Relaxed structures: Hf4NO

One point defect at a time was put into Hf4NO: N vacancy; Hf vacancy (next to 1 N and 2 O); B interstitial. The perfect cell has 36 atoms. Its lattice was held, and the atoms relaxed.

Hf4NO (P-1), relaxed in r2SCAN:
{"group": "P-1", "cell": {"a": 5.096, "b": 6.385, "c": 6.471, "alpha": 119.56, "beta": 90.0, "gamma": 90.0}, "sites": [["Hf", "2i", 0.2466, 0.3354, 0.1638], ["Hf", "2i", 0.2477, 0.3299, 0.6655], ["Hf", "2i", 0.2523, 0.8297, 0.1655], ["Hf", "2i", 0.2534, 0.8356, 0.6638], ["N", "1c", 0, 0.5, 0], ["N", "1f", 0.5, 0, 0.5], ["O", "1a", 0, 0, 0], ["O", "1h", 0.5, 0.5, 0.5]]}

Hf4NO (P-1), relaxed in PBEsol:
{"group": "P-1", "cell": {"a": 5.071, "b": 6.345, "c": 6.42, "alpha": 119.61, "beta": 90.0, "gamma": 90.0}, "sites": [["Hf", "2i", 0.2468, 0.3349, 0.1634], ["Hf", "2i", 0.2485, 0.3305, 0.6659], ["Hf", "2i", 0.2514, 0.8303, 0.1659], ["Hf", "2i", 0.2533, 0.8351, 0.6635], ["N", "1c", 0, 0.5, 0], ["N", "1f", 0.5, 0, 0.5], ["O", "1a", 0, 0, 0], ["O", "1h", 0.5, 0.5, 0.5]]}

A neutral N vacancy in Hf4NO (P-1), 36-atom cell, relaxed in r2SCAN:
{"group": "P-1", "cell": {"a": 8.17, "b": 8.237, "c": 8.237, "alpha": 86.22, "beta": 85.24, "gamma": 85.24}, "sites": [["Hf", "2i", 0.0783, 0.4095, 0.2542], ["Hf", "2i", 0.0838, 0.7496, 0.4144], ["Hf", "2i", 0.0852, 0.2504, 0.9169], ["Hf", "2i", 0.0879, 0.9164, 0.7517], ["Hf", "2i", 0.2465, 0.4183, 0.584], ["Hf", "2i", 0.2523, 0.0802, 0.4165], ["Hf", "2i", 0.2532, 0.9176, 0.0821], ["Hf", "2i", 0.254, 0.5851, 0.916], ["Hf", "2i", 0.4142, 0.749, 0.5841], ["Hf", "2i", 0.4145, 0.5872, 0.2518], ["Hf", "2i", 0.4182, 0.0808, 0.7468], ["Hf", "2i", 0.4186, 0.249, 0.0835], ["N", "1g", 0, 0.5, 0.5], ["N", "2i", 0.3325, 0.8344, 0.3338], ["N", "2i", 0.3332, 0.8331, 0.8339], ["O", "1a", 0, 0, 0], ["O", "1b", 0, 0, 0.5], ["O", "2i", 0.3336, 0.335, 0.3314], ["O", "2i", 0.3365, 0.332, 0.8324]]}

A neutral N vacancy in Hf4NO (P-1), 36-atom cell, relaxed in PBEsol:
{"group": "P-1", "cell": {"a": 8.122, "b": 8.181, "c": 8.181, "alpha": 86.04, "beta": 85.18, "gamma": 85.17}, "sites": [["Hf", "2i", 0.0785, 0.4098, 0.2539], ["Hf", "2i", 0.0836, 0.7497, 0.4147], ["Hf", "2i", 0.0844, 0.2508, 0.916], ["Hf", "2i", 0.0875, 0.9159, 0.7523], ["Hf", "2i", 0.2467, 0.4184, 0.5836], ["Hf", "2i", 0.252, 0.0799, 0.4171], ["Hf", "2i", 0.253, 0.9178, 0.0822], ["Hf", "2i", 0.2536, 0.5853, 0.9167], ["Hf", "2i", 0.4145, 0.7492, 0.5841], ["Hf", "2i", 0.4145, 0.587, 0.2514], ["Hf", "2i", 0.4181, 0.0815, 0.7475], ["Hf", "2i", 0.4183, 0.249, 0.0837], ["N", "1g", 0, 0.5, 0.5], ["N", "2i", 0.3325, 0.8342, 0.3337], ["N", "2i", 0.3335, 0.8335, 0.8337], ["O", "1a", 0, 0, 0], ["O", "1b", 0, 0, 0.5], ["O", "2i", 0.3337, 0.3342, 0.3321], ["O", "2i", 0.3359, 0.3326, 0.8326]]}

A neutral Hf vacancy (next to 1 N and 2 O) in Hf4NO (P-1), 36-atom cell, relaxed in r2SCAN:
35
Lattice="-6.3855 -5.0961 -0.0001 3.1921 -5.0961 5.6291 -3.1934 5.0961 5.629" pbc="T T T"
Hf -4.786 -3.82 0.962
Hf -3.195 -1.291 1.934
Hf 0.032 -1.273 1.889
N -4.755 -2.605 2.776
O -1.588 -2.551 2.801
Hf -6.359 -3.801 3.714
Hf -3.169 -3.814 3.733
Hf 0.022 -3.833 3.763
Hf -3.231 1.28 3.765
Hf -4.77 -1.312 4.647
Hf -4.781 -6.356 4.66
Hf -1.62 -6.329 4.689
Hf -7.996 -1.262 4.675
Hf -1.537 -1.26 4.729
N -6.386 -0.012 5.516
O -3.194 -5.05 5.596
O -3.198 -0.01 5.614
N -6.315 -5.121 5.669
N -0.075 -5.12 5.695
Hf -4.81 1.241 6.535
Hf 1.562 -3.857 6.596
Hf -4.772 -3.83 6.563
Hf -1.62 -3.81 6.595
Hf -1.557 1.281 6.558
Hf -6.404 -1.265 7.457
Hf -3.177 -1.288 7.515
Hf -0.027 -1.29 7.574
O 1.544 -2.603 8.41
N -7.982 -2.542 8.437
O -4.818 -2.505 8.467
N -1.584 -2.521 8.459
Hf -6.417 -3.802 9.381
Hf -3.181 -3.734 9.403
Hf -1.644 -1.275 10.36
O 0 -0.005 11.239

A neutral Hf vacancy (next to 1 N and 2 O) in Hf4NO (P-1), 36-atom cell, relaxed in PBEsol:
35
Lattice="-6.3448 -5.071 -0.0001 3.1718 -5.071 5.5814 -3.173 5.071 5.5813" pbc="T T T"
Hf -4.755 -3.797 0.952
Hf -3.188 -1.286 1.903
Hf 0.026 -1.27 1.872
N -4.73 -2.592 2.771
O -1.58 -2.535 2.781
Hf -6.323 -3.782 3.694
Hf -3.146 -3.796 3.697
Hf 0.024 -3.808 3.731
Hf -3.212 1.274 3.728
Hf -4.747 -6.323 4.629
Hf -7.943 -1.254 4.63
Hf -4.748 -1.297 4.605
Hf -1.605 -6.301 4.662
Hf -1.534 -1.252 4.685
O -3.172 -5.029 5.55
N -6.351 -0.011 5.496
N -6.292 -5.089 5.61
N -0.052 -5.087 5.632
O -3.177 -0.012 5.57
Hf -4.741 -3.82 6.509
Hf -1.607 -3.8 6.541
Hf 1.557 -3.824 6.531
Hf -4.781 1.237 6.481
Hf -1.554 1.273 6.503
Hf -6.363 -1.264 7.398
Hf -3.158 -1.286 7.452
Hf -0.012 -1.284 7.491
O 1.544 -2.591 8.353
N -7.932 -2.529 8.364
O -4.786 -2.502 8.388
N -1.573 -2.516 8.382
Hf -6.373 -3.781 9.301
Hf -3.163 -3.725 9.326
Hf -1.628 -1.266 10.261
O -6.344 -5.072 11.147

A neutral B interstitial in Hf4NO (P-1), 36-atom cell, relaxed in r2SCAN:
37
Lattice="-6.3855 -5.0961 -0.0001 3.1921 -5.0961 5.6291 -3.1934 5.0961 5.629" pbc="T T T"
Hf -4.759 -3.807 0.96
Hf -3.217 -1.266 1.883
Hf 0.008 -1.287 1.888
N -4.794 -2.561 2.84
O -1.597 -2.548 2.815
O -1.595 2.402 2.805
Hf -6.372 -3.867 3.743
Hf -3.201 -3.809 3.741
Hf 0.023 -3.83 3.746
Hf -3.228 1.257 3.727
Hf -4.82 -6.385 4.669
Hf -1.57 -6.334 4.707
Hf -7.959 -1.287 4.701
Hf -4.796 -1.279 4.692
Hf -1.581 -1.266 4.699
N -6.377 -5.107 5.644
N -0.001 -5.096 5.629
N -6.395 0.01 5.614
O -3.193 0 5.629
O -3.211 -5.091 5.659
Hf 1.569 -3.858 6.551
Hf -4.813 -3.809 6.557
Hf -1.577 -3.807 6.555
Hf -4.806 1.266 6.559
Hf -1.591 1.279 6.566
Hf -3.191 -6.435 7.489
Hf -3.159 -1.257 7.531
Hf -0.011 -1.307 7.472
Hf -6.4 -1.229 7.515
B -4.79 -5.096 8.444
N -7.978 -2.536 8.418
N -1.597 -2.548 8.444
O -4.792 -2.402 8.453
Hf -6.389 -3.757 9.398
Hf -3.184 -3.79 9.415
Hf -1.617 -1.289 10.332
O -6.369 -5.101 11.228

A neutral B interstitial in Hf4NO (P-1), 36-atom cell, relaxed in PBEsol:
37
Lattice="-6.3448 -5.071 -0.0001 3.1718 -5.071 5.5814 -3.173 5.071 5.5813" pbc="T T T"
Hf -4.732 -3.794 0.953
Hf -3.195 -1.264 1.867
Hf 0.003 -1.28 1.876
N -4.762 -2.549 2.819
O -1.586 -2.535 2.791
O -1.586 2.403 2.786
Hf -6.334 -3.842 3.714
Hf -3.176 -3.791 3.705
Hf 0.022 -3.807 3.715
Hf -3.207 1.252 3.693
Hf -4.786 -6.348 4.628
Hf -1.563 -6.307 4.672
Hf -7.91 -1.282 4.666
Hf -4.762 -1.268 4.651
Hf -1.572 -1.26 4.663
N -6.338 -5.079 5.593
O -3.19 -5.065 5.605
N -0.001 -5.071 5.581
N -6.353 0.008 5.569
O -3.173 0 5.581
Hf -4.78 -3.789 6.496
Hf -1.568 -3.793 6.502
Hf 1.561 -3.835 6.491
Hf -4.774 1.26 6.5
Hf -1.584 1.268 6.511
Hf -3.168 -6.405 7.426
Hf -0.008 -1.304 7.408
Hf -6.357 -1.229 7.449
Hf -3.139 -1.252 7.469
N -7.929 -2.522 8.344
B -4.759 -5.071 8.372
N -1.587 -2.535 8.372
O -4.76 -2.403 8.376
Hf -3.166 -3.767 9.336
Hf -6.351 -3.737 9.317
Hf -1.606 -1.278 10.242
O -6.329 -5.077 11.139
